Relaxed structures: Rb2GeF6

In Rb2GeF6, one Rb atom in 8 (site 1 of 2) was replaced by Ba or Ra. All runs used one cell of 36 atoms, in which the atoms and the lattice relaxed.

Rb2GeF6 (P63mc), relaxed in HSE06:
{"group": "P6_3mc", "cell": {"a": 6.026, "c": 9.824}, "sites": [["F", "6c", 0.0526, 0.5263, 0.9608], ["F", "6c", 0.1898, 0.3797, 0.7511], ["Ge", "2b", "1/3", "2/3", 0.8533], ["Rb", "2a", 0, 0, 0.0141], ["Rb", "2b", "1/3", "2/3", 0.237]]}

Rb2GeF6 (P63mc), relaxed in PBEsol:
{"group": "P6_3mc", "cell": {"a": 5.94, "c": 9.693}, "sites": [["F", "6c", 0.0465, 0.5233, 0.5366], ["F", "6c", 0.1866, 0.3732, 0.7507], ["Ge", "2b", "1/3", "2/3", 0.6466], ["Rb", "2a", 0, 0, 0.488], ["Rb", "2b", "1/3", "2/3", 0.2635]]}

Ba substituting for Rb (site 1 of 2) in Rb2GeF6 (P63mc), 1 in 8, spin-polarized, relaxed in HSE06:
36
Lattice="6.0416 0 0 -3.0208 5.2321 0 0 0 19.469" pbc="T T T"
Rb 0 3.488 2.338
F 1.717 0.991 2.352
F 4.324 0.991 2.352
F 3.021 3.249 2.352
Ge 3.021 1.744 3.352
F 3.021 0.285 4.415
F 1.758 2.473 4.415
F 4.284 2.473 4.415
Rb 0 0 5.003
Rb 3.021 1.744 7.16
F 0 1.991 7.256
F -1.296 4.237 7.256
F 1.296 4.237 7.256
Ge 0 3.488 8.263
F -1.268 2.756 9.318
F 1.268 2.756 9.318
F 0 4.953 9.318
Rb 0 0 9.901
Rb 0 3.488 12.064
F 1.724 0.995 12.157
F 4.317 0.995 12.157
F 3.021 3.241 12.157
Ge 3.021 1.744 13.162
F 3.021 0.279 14.221
F 1.752 2.476 14.221
F 4.289 2.476 14.221
Rb 0 0 14.816
Rb 3.021 1.744 16.895
F 0 1.628 17.237
F -1.611 4.418 17.237
F 1.611 4.418 17.237
Ge 0 3.488 18.081
Ba 0 0 19.297
F -1.302 2.736 19.265
F 1.302 2.736 19.265
F 0 4.992 19.265

Ra substituting for Rb (site 1 of 2) in Rb2GeF6 (P63mc), 1 in 8, spin-polarized, relaxed in HSE06:
36
Lattice="6.0552 0 0 -3.0276 5.244 0 0 0 19.5183" pbc="T T T"
Rb 0 3.496 2.349
F 1.723 0.995 2.399
F 4.333 0.995 2.399
F 3.028 3.255 2.399
Ge 3.028 1.748 3.399
F 3.028 0.286 4.456
F 1.761 2.479 4.456
F 4.294 2.479 4.456
Rb 0 0 5.056
Rb 3.028 1.748 7.207
F 0 2.001 7.28
F -1.294 4.243 7.28
F 1.294 4.243 7.28
Ge 0 3.496 8.293
F -1.267 2.765 9.347
F 1.267 2.765 9.347
F 0 4.959 9.347
Rb 0 0 9.937
Rb 0 3.496 12.094
F 1.734 1.001 12.165
F 4.321 1.001 12.165
F 3.028 3.242 12.165
Ge 3.028 1.748 13.175
F 3.028 0.283 14.233
F 1.759 2.481 14.233
F 4.297 2.481 14.233
Rb 0 0 14.841
Rb 3.028 1.748 16.901
F 0 1.661 17.231
F -1.589 4.414 17.231
F 1.589 4.414 17.231
Ge 0 3.496 18.1
F -1.313 2.738 19.295
F 1.313 2.738 19.295
F 0 5.012 19.295
Ra 0 0 19.405

Ra substituting for Rb (site 1 of 2) in Rb2GeF6 (P63mc), 1 in 8, spin-polarized, relaxed in PBEsol:
36
Lattice="5.943 0 0 -2.9715 5.1468 0 0 0 19.3565" pbc="T T T"
Rb 0 3.431 2.305
F 1.655 0.955 2.374
F 4.288 0.955 2.374
F 2.972 3.236 2.374
Ge 2.972 1.716 3.38
F 2.972 0.241 4.442
F 1.695 2.453 4.442
F 4.249 2.453 4.442
Rb 0 0 4.973
Rb 2.972 1.716 7.124
F 0 1.925 7.213
F -1.305 4.184 7.213
F 1.305 4.184 7.213
Ge 0 3.431 8.229
F -1.279 2.693 9.291
F 1.279 2.693 9.291
F 0 4.908 9.291
Rb 0 0 9.814
Rb 0 3.431 11.972
F 1.666 0.962 12.061
F 4.277 0.962 12.061
F 2.972 3.223 12.061
Ge 2.972 1.716 13.075
F 2.972 0.239 14.138
F 1.692 2.454 14.138
F 4.251 2.454 14.138
Rb 0 0 14.652
Rb 2.972 1.716 16.774
F 0 1.642 17.049
F -1.55 4.326 17.049
F 1.55 4.326 17.049
Ge 0 3.431 17.954
F -1.343 2.656 19.171
F 1.343 2.656 19.171
F 0 4.982 19.171
Ra 0 0 19.276
